Relaxed structures: Sc2Rh4ZnGa

One point defect at a time was put into Sc2Rh4ZnGa: Rh-on-Sc antisite (site 1 of 2); Zn-on-Rh antisite. The perfect cell has 32 atoms. Its lattice was held, and the atoms relaxed.

A neutral Rh-on-Sc antisite (site 1 of 2) in Sc2Rh4ZnGa (P4/mmm), 32-atom cell, relaxed in r2SCAN:
{"group": "I4/mmm", "cell": {"a": 8.749, "c": 12.364}, "sites": [["Ga", "8h", 0.2487, 0.2487, 0], ["Rh", "2a", 0, 0, 0], ["Rh", "16n", 0, 0.2461, 0.1219], ["Rh", "16n", 0, 0.2502, 0.3759], ["Sc", "2b", 0, 0, 0.5], ["Sc", "4c", 0, 0.5, 0], ["Sc", "8f", 0.25, 0.25, 0.25], ["Zn", "4d", 0, 0.5, 0.25], ["Zn", "4e", 0, 0, 0.2491]]}

A neutral Rh-on-Sc antisite (site 1 of 2) in Sc2Rh4ZnGa (P4/mmm), 32-atom cell, relaxed in PBEsol:
{"group": "I4/mmm", "cell": {"a": 8.698, "c": 12.294}, "sites": [["Ga", "8h", 0.2489, 0.2489, 0], ["Rh", "2a", 0, 0, 0], ["Rh", "16n", 0, 0.2461, 0.122], ["Rh", "16n", 0, 0.2503, 0.3758], ["Sc", "2b", 0, 0, 0.5], ["Sc", "4c", 0, 0.5, 0], ["Sc", "8f", 0.25, 0.25, 0.25], ["Zn", "4d", 0, 0.5, 0.25], ["Zn", "4e", 0, 0, 0.2493]]}

A neutral Zn-on-Rh antisite in Sc2Rh4ZnGa (P4/mmm), 32-atom cell, relaxed in r2SCAN:
32
Lattice="-4.3743 4.3743 6.1819 4.3743 4.3743 6.1819 -4.3743 4.3743 -6.1819" pbc="T T T"
Rh -4.374 6.561 -1.561
Rh -2.188 4.373 -1.534
Sc -4.374 4.382 0.001
Ga -6.556 6.561 0.002
Ga -2.192 6.561 0.002
Sc -4.374 8.741 0.001
Rh -2.17 4.352 1.529
Rh -4.374 6.561 1.532
Rh 0 6.561 1.528
Rh -6.579 8.77 1.529
Rh -2.17 8.77 1.529
Zn 0 2.187 1.593
Zn -4.374 4.377 3.089
Zn 0 4.399 3.105
Sc -6.558 6.561 3.085
Sc -2.19 6.561 3.085
Zn -4.374 8.746 3.089
Zn 0 8.724 3.105
Sc -6.5 10.936 3.129
Sc -2.249 10.936 3.129
Rh -2.186 4.376 4.648
Rh 2.186 4.376 4.648
Rh 0 6.561 4.64
Rh -2.186 8.747 4.648
Rh -4.374 6.561 4.679
Rh -4.374 10.936 4.655
Ga -2.148 6.561 6.151
Ga 2.148 6.561 6.151
Sc -4.374 8.786 6.153
Sc -4.374 13.085 6.153
Rh 0 6.561 7.704
Rh -2.204 8.727 7.711

A neutral Zn-on-Rh antisite in Sc2Rh4ZnGa (P4/mmm), 32-atom cell, relaxed in PBEsol:
32
Lattice="-4.3488 4.3488 6.1472 4.3488 4.3488 6.1472 -4.3488 4.3488 -6.1472" pbc="T T T"
Rh -4.349 6.523 -1.551
Rh -2.175 4.348 -1.526
Sc -4.349 4.356 0
Ga -6.517 6.523 0.003
Ga -2.18 6.523 0.003
Sc -4.349 8.691 0
Rh -2.16 4.329 1.521
Rh -4.349 6.523 1.524
Rh 0 6.523 1.519
Rh -6.538 8.718 1.521
Rh -2.16 8.718 1.521
Zn 0 2.174 1.587
Zn -4.349 4.351 3.072
Zn 0 4.372 3.086
Sc -6.52 6.523 3.068
Sc -2.177 6.523 3.068
Zn -4.349 8.696 3.072
Zn 0 8.675 3.086
Sc -6.463 10.872 3.111
Sc -2.234 10.872 3.111
Rh -2.174 4.35 4.621
Rh 2.174 4.35 4.621
Rh -4.349 6.523 4.649
Rh 0 6.523 4.613
Rh -2.174 8.697 4.621
Rh -4.349 10.872 4.629
Ga -2.138 6.523 6.118
Ga 2.138 6.523 6.118
Sc -4.349 8.732 6.12
Sc -4.349 13.012 6.12
Rh 0 6.523 7.662
Rh -2.189 8.677 7.669
